Relaxed structures: Al2PAs

Shear strain was applied to Al2PAs between [0001] and [1-100]. The strain is the decrease of the right angle between them, in hundredths of a radian. Only the atoms relaxed in the strained cells.

Al2PAs (P3m1), relaxed in PBEsol+D3(BJ)-ATM (our DFT code):
{"group": "P3m1", "cell": {"a": 3.9, "c": 19.241}, "sites": [["Al", "1b", "1/3", "2/3", 0.3391], ["Al", "1b", "1/3", "2/3", 0.6627], ["Al", "1b", "1/3", "2/3", 0.996], ["Al", "1c", "2/3", "1/3", 0.1675], ["Al", "1c", "2/3", "1/3", 0.5009], ["Al", "1c", "2/3", "1/3", 0.8345], ["As", "1b", "1/3", "2/3", 0.1229], ["As", "1b", "1/3", "2/3", 0.7895], ["As", "1c", "2/3", "1/3", 0.2942], ["P", "1b", "1/3", "2/3", 0.4617], ["P", "1c", "2/3", "1/3", 0.6238], ["P", "1c", "2/3", "1/3", 0.9571]]}

Al2PAs (P3m1), +1.2% shear strain between [0001] and [1-100], relaxed in r2SCAN (our DFT code):
{"group": "Cm", "cell": {"a": 6.815, "b": 3.935, "c": 19.419, "beta": 90.69}, "sites": [["Al", "2a", 0.1668, 0.5, 0.3387], ["Al", "2a", 0.1673, 0.5, 0.9963], ["Al", "2a", 0.1673, 0.5, 0.663], ["Al", "2a", 0.3336, 0, 0.5009], ["Al", "2a", 0.3338, 0, 0.8344], ["Al", "2a", 0.3339, 0, 0.1675], ["As", "2a", 0.1661, 0.5, 0.7898], ["As", "2a", 0.1662, 0.5, 0.1232], ["As", "2a", 0.3324, 0, 0.2942], ["P", "2a", 0.1662, 0.5, 0.4614], ["P", "2a", 0.3331, 0, 0.9571], ["P", "2a", 0.3331, 0, 0.6237]]}

Al2PAs (P3m1), +1.2% shear strain between [0001] and [1-100], relaxed in PBEsol (VASP):
{"group": "Cm", "cell": {"a": 6.812, "b": 3.933, "c": 19.4, "beta": 90.69}, "sites": [["Al", "2a", 0.1667, 0.5, 0.3392], ["Al", "2a", 0.1674, 0.5, 0.9959], ["Al", "2a", 0.1674, 0.5, 0.6626], ["Al", "2a", 0.3336, 0, 0.501], ["Al", "2a", 0.3339, 0, 0.8344], ["Al", "2a", 0.334, 0, 0.1676], ["As", "2a", 0.1661, 0.5, 0.7895], ["As", "2a", 0.1663, 0.5, 0.1229], ["As", "2a", 0.3323, 0, 0.2944], ["P", "2a", 0.1661, 0.5, 0.4618], ["P", "2a", 0.3331, 0, 0.957], ["P", "2a", 0.3332, 0, 0.6237]]}

Al2PAs (P3m1), +1.2% shear strain between [0001] and [1-100], relaxed in PBEsol+D3(BJ)-ATM (our DFT code):
{"group": "Cm", "cell": {"a": 6.756, "b": 3.9, "c": 19.241, "beta": 90.69}, "sites": [["Al", "2a", 0.1667, 0.5, 0.3391], ["Al", "2a", 0.1674, 0.5, 0.996], ["Al", "2a", 0.1674, 0.5, 0.6627], ["Al", "2a", 0.3336, 0, 0.5009], ["Al", "2a", 0.3339, 0, 0.8345], ["Al", "2a", 0.334, 0, 0.1675], ["As", "2a", 0.1661, 0.5, 0.7895], ["As", "2a", 0.1662, 0.5, 0.1229], ["As", "2a", 0.3322, 0, 0.2942], ["P", "2a", 0.166, 0.5, 0.4617], ["P", "2a", 0.3331, 0, 0.9571], ["P", "2a", 0.3332, 0, 0.6238]]}

Al2PAs (P3m1), +2.4% shear strain between [0001] and [1-100], relaxed in r2SCAN (our DFT code):
{"group": "Cm", "cell": {"a": 6.815, "b": 3.935, "c": 19.42, "beta": 91.38}, "sites": [["Al", "2a", 0.1668, 0.5, 0.3387], ["Al", "2a", 0.1679, 0.5, 0.9963], ["Al", "2a", 0.1679, 0.5, 0.663], ["Al", "2a", 0.334, 0, 0.5009], ["Al", "2a", 0.3343, 0, 0.8344], ["Al", "2a", 0.3346, 0, 0.1675], ["As", "2a", 0.1657, 0.5, 0.7898], ["As", "2a", 0.1659, 0.5, 0.1232], ["As", "2a", 0.3314, 0, 0.2942], ["P", "2a", 0.1657, 0.5, 0.4614], ["P", "2a", 0.3329, 0, 0.6237], ["P", "2a", 0.3329, 0, 0.9571]]}

Al2PAs (P3m1), +2.4% shear strain between [0001] and [1-100], relaxed in PBEsol (VASP):
{"group": "Cm", "cell": {"a": 6.813, "b": 3.933, "c": 19.401, "beta": 91.38}, "sites": [["Al", "2a", 0.1667, 0.5, 0.3392], ["Al", "2a", 0.168, 0.5, 0.9959], ["Al", "2a", 0.1681, 0.5, 0.6626], ["Al", "2a", 0.334, 0, 0.501], ["Al", "2a", 0.3344, 0, 0.8344], ["Al", "2a", 0.3347, 0, 0.1676], ["As", "2a", 0.1656, 0.5, 0.7895], ["As", "2a", 0.1659, 0.5, 0.1229], ["As", "2a", 0.3312, 0, 0.2944], ["P", "2a", 0.1656, 0.5, 0.4618], ["P", "2a", 0.3329, 0, 0.957], ["P", "2a", 0.3329, 0, 0.6237]]}

Al2PAs (P3m1), +2.4% shear strain between [0001] and [1-100], relaxed in PBEsol+D3(BJ)-ATM (our DFT code):
{"group": "Cm", "cell": {"a": 6.756, "b": 3.9, "c": 19.242, "beta": 91.38}, "sites": [["Al", "2a", 0.1666, 0.5, 0.3391], ["Al", "2a", 0.1681, 0.5, 0.996], ["Al", "2a", 0.1682, 0.5, 0.6627], ["Al", "2a", 0.334, 0, 0.5009], ["Al", "2a", 0.3345, 0, 0.8345], ["Al", "2a", 0.3348, 0, 0.1676], ["As", "2a", 0.1656, 0.5, 0.7895], ["As", "2a", 0.1659, 0.5, 0.1229], ["As", "2a", 0.331, 0, 0.2942], ["P", "2a", 0.1655, 0.5, 0.4617], ["P", "2a", 0.3329, 0, 0.9571], ["P", "2a", 0.3329, 0, 0.6238]]}

Al2PAs (P3m1), +3.6% shear strain between [0001] and [1-100], relaxed in r2SCAN (our DFT code):
{"group": "Cm", "cell": {"a": 6.816, "b": 3.935, "c": 19.421, "beta": 92.06}, "sites": [["Al", "2a", 0.1668, 0.5, 0.3387], ["Al", "2a", 0.1685, 0.5, 0.663], ["Al", "2a", 0.1685, 0.5, 0.9963], ["Al", "2a", 0.3343, 0, 0.5009], ["Al", "2a", 0.3349, 0, 0.8344], ["Al", "2a", 0.3353, 0, 0.1675], ["As", "2a", 0.1653, 0.5, 0.7898], ["As", "2a", 0.1656, 0.5, 0.1231], ["As", "2a", 0.3303, 0, 0.2941], ["P", "2a", 0.1653, 0.5, 0.4614], ["P", "2a", 0.3325, 0, 0.6237], ["P", "2a", 0.3326, 0, 0.957]]}

Al2PAs (P3m1), +3.6% shear strain between [0001] and [1-100], relaxed in PBEsol (VASP):
{"group": "Cm", "cell": {"a": 6.813, "b": 3.933, "c": 19.403, "beta": 92.06}, "sites": [["Al", "2a", 0.1666, 0.5, 0.3392], ["Al", "2a", 0.1687, 0.5, 0.9959], ["Al", "2a", 0.1687, 0.5, 0.6626], ["Al", "2a", 0.3343, 0, 0.501], ["Al", "2a", 0.3351, 0, 0.8345], ["Al", "2a", 0.3355, 0, 0.1676], ["As", "2a", 0.1652, 0.5, 0.7895], ["As", "2a", 0.1657, 0.5, 0.1229], ["As", "2a", 0.3299, 0, 0.2944], ["P", "2a", 0.1651, 0.5, 0.4618], ["P", "2a", 0.3326, 0, 0.6237], ["P", "2a", 0.3326, 0, 0.957]]}

Al2PAs (P3m1), +3.6% shear strain between [0001] and [1-100], relaxed in PBEsol+D3(BJ)-ATM (our DFT code):
{"group": "Cm", "cell": {"a": 6.757, "b": 3.9, "c": 19.244, "beta": 92.06}, "sites": [["Al", "2a", 0.1665, 0.5, 0.3391], ["Al", "2a", 0.1688, 0.5, 0.6627], ["Al", "2a", 0.1688, 0.5, 0.996], ["Al", "2a", 0.3344, 0, 0.5009], ["Al", "2a", 0.3352, 0, 0.8345], ["Al", "2a", 0.3357, 0, 0.1676], ["As", "2a", 0.1652, 0.5, 0.7895], ["As", "2a", 0.1657, 0.5, 0.1229], ["As", "2a", 0.3297, 0, 0.2942], ["P", "2a", 0.165, 0.5, 0.4617], ["P", "2a", 0.3325, 0, 0.6237], ["P", "2a", 0.3326, 0, 0.9571]]}
